Crystal record: Y4Se3S (Pm-3m)

This crystal was built from YS (Fm-3m) by replacing 75% of the S by Se in an ordered pattern.

Quantum ESPRESSO relaxed the cell in PBEsol, with GBRV 1.5 ultrasoft PBEsol pseudopotentials, cutoffs of 40 Ry for the orbitals and 320 Ry for the density, and Gaussian smearing of 0.1 eV. A copy was also relaxed with the machine-learned potential PET-OMAD-S.

Computing times, on virtual CPUs of a shared server
Method | k-points | One run
PBEsol (Quantum ESPRESSO) | 7×7×7 | 2.5 min on 1 CPU
PET-OMAD-S | n/a | under 1 s on 1 CPU
One run is the wall time to compute the 8-atom cell from scratch, at fixed geometry with those k-points, plus any analysis of its bands, orbitals and charges, which differs between methods.

The formation energy's elemental references include the S8 molecule. The thermal expansion is from quasi-harmonic theory to first order, for the perfect crystal. Against 85 measured crystals, PBEsol's mean coefficient was typically 8% off in insulators and 12% in metals, mostly too low, and one time in ten a quarter off or more. The phonons were computed in supercells, with k-meshes of their own and a smearing of 0.3 eV. The learned potential's expansion is only a rough guide: typically 10% off PBEsol's, and at times a third or more. A metal's electrons add a small part, which the learned potential leaves out. The heat capacity is that of harmonic phonons and any free electrons at the static lattice, with the work of expansion. Against 97 measured crystals, PBEsol's heat capacity was typically 1.5% off, and one time in ten 5% or more.

data_Y4Se3S
_symmetry_space_group_name_H-M 'Pm-3m'
_symmetry_Int_Tables_number 221
_cell_length_a 5.634
_cell_length_b 5.634
_cell_length_c 5.634
_cell_angle_alpha 90
_cell_angle_beta 90
_cell_angle_gamma 90
loop_
_atom_site_label
_atom_site_fract_x
_atom_site_fract_y
_atom_site_fract_z
Se1 0 0 0.5
S1 0.5 0.5 0.5
Y1 0 0.5 0.5
Y2 0 0 0

Formation energy (eV/atom): PBEsol gives −1.918, PET-OMAD-S gives −1.920
Volume per atom (Å³): PBEsol gives 22.35, PET-OMAD-S gives 22.29
Mean linear thermal expansion coefficient at 300 K (10⁻⁶/K): PBEsol gives 12.9, PET-OMAD-S gives 18.5
Heat capacity at constant pressure at 300 K (J/(K·mol of atoms)): PBEsol gives 24.5, PET-OMAD-S gives 24.7

It has no band gap in PBEsol, and the states at the Fermi level are mainly Y d.

At 0 K, PBEsol finds no imaginary vibration at the zone centre. Its PBEsol energy of mixing from YS and YSe in the Fm-3m structure is +18 meV/atom.